Relaxed structures: Ge3SSeTe

One point defect at a time was put into Ge3SSeTe: S vacancy; Ge-on-S antisite; Se vacancy. The perfect cell has 24 atoms. Its lattice was held, and the atoms relaxed.

A neutral S vacancy in Ge3SSeTe (P3m1), 24-atom cell, relaxed in PBEsol (GPAW):
{"group": "P3m1", "cell": {"a": 7.904, "c": 9.86}, "sites": [["Ge", "1a", 0, 0, 0.0028], ["Ge", "1b", "1/3", "2/3", 0.6339], ["Ge", "1c", "2/3", "1/3", 0.33], ["Ge", "3d", 0.0048, 0.5024, 0.0018], ["Ge", "3d", 0.1612, 0.3225, 0.3384], ["Ge", "3d", 0.3357, 0.1678, 0.6227], ["S", "3d", 0.5028, 0.0056, 0.5097], ["Se", "1b", "1/3", "2/3", 0.1942], ["Se", "3d", 0.3303, 0.1651, 0.1921], ["Te", "1c", "2/3", "1/3", 0.8208], ["Te", "3d", 0.1669, 0.3338, 0.8381]]}
